Relaxed structures: Sc2Mo4Al3C3

Biaxial strain was applied to Sc2Mo4Al3C3 in the (001) plane. Positive strain is tensile. Indices refer to the conventional cell of the ordered crystal (Cmcm). The atoms and the rest of the lattice relaxed, so that the only stress is the imposed one.

Sc2Mo4Al3C3 (Cmcm), relaxed in PBE (GPAW):
{"group": "Cmcm", "cell": {"a": 9.394, "b": 5.385, "c": 13.549}, "sites": [["Al", "4c", 0, 0.3125, 0.75], ["Al", "8g", 0.2419, 0.4148, 0.25], ["C", "4b", 0, 0.5, 0], ["C", "8e", 0.1673, 0, 0], ["Mo", "16h", 0.162, 0.3283, 0.5789], ["Sc", "8f", 0, 0.1624, 0.1093]]}

Sc2Mo4Al3C3 (Cmcm), -1.6% biaxial strain in the (001) plane, relaxed in PBE (GPAW):
{"group": "Cmcm", "cell": {"a": 9.243, "b": 5.299, "c": 13.7}, "sites": [["Al", "4c", 0, 0.3123, 0.75], ["Al", "8g", 0.2419, 0.4145, 0.25], ["C", "4b", 0, 0.5, 0], ["C", "8e", 0.1668, 0, 0], ["Mo", "16h", 0.1626, 0.3286, 0.5798], ["Sc", "8f", 0, 0.1636, 0.11]]}

Sc2Mo4Al3C3 (Cmcm), -0.8% biaxial strain in the (001) plane, relaxed in PBE (GPAW):
{"group": "Cmcm", "cell": {"a": 9.318, "b": 5.342, "c": 13.626}, "sites": [["Al", "4c", 0, 0.3121, 0.75], ["Al", "8g", 0.2419, 0.4147, 0.25], ["C", "4b", 0, 0.5, 0], ["C", "8e", 0.1671, 0, 0], ["Mo", "16h", 0.1623, 0.3284, 0.5794], ["Sc", "8f", 0, 0.163, 0.1096]]}

Sc2Mo4Al3C3 (Cmcm), +0.8% biaxial strain in the (001) plane, relaxed in PBE (GPAW):
{"group": "Cmcm", "cell": {"a": 9.469, "b": 5.428, "c": 13.471}, "sites": [["Al", "4c", 0, 0.3138, 0.75], ["Al", "8g", 0.2421, 0.4148, 0.25], ["C", "4b", 0, 0.5, 0], ["C", "8e", 0.1674, 0, 0], ["Mo", "16h", 0.1617, 0.3282, 0.5783], ["Sc", "8f", 0, 0.1617, 0.1091]]}

Sc2Mo4Al3C3 (Cmcm), +1.6% biaxial strain in the (001) plane, relaxed in PBE (GPAW):
{"group": "Cmcm", "cell": {"a": 9.544, "b": 5.471, "c": 13.393}, "sites": [["Al", "4c", 0, 0.3144, 0.75], ["Al", "8g", 0.2421, 0.4149, 0.25], ["C", "4b", 0, 0.5, 0], ["C", "8e", 0.1675, 0, 0], ["Mo", "16h", 0.1615, 0.3281, 0.5778], ["Sc", "8f", 0, 0.161, 0.1088]]}

Sc2Mo4Al3C3 (Cmcm), +1.6% biaxial strain in the (001) plane, other dimensions held, relaxed in PBE (GPAW):
{"group": "Cmcm", "cell": {"a": 9.544, "b": 5.471, "c": 13.549}, "sites": [["Al", "4c", 0, 0.3138, 0.75], ["Al", "8g", 0.2422, 0.4153, 0.25], ["C", "4b", 0, 0.5, 0], ["C", "8e", 0.1681, 0, 0], ["Mo", "16h", 0.1614, 0.328, 0.5776], ["Sc", "8f", 0, 0.161, 0.108]]}
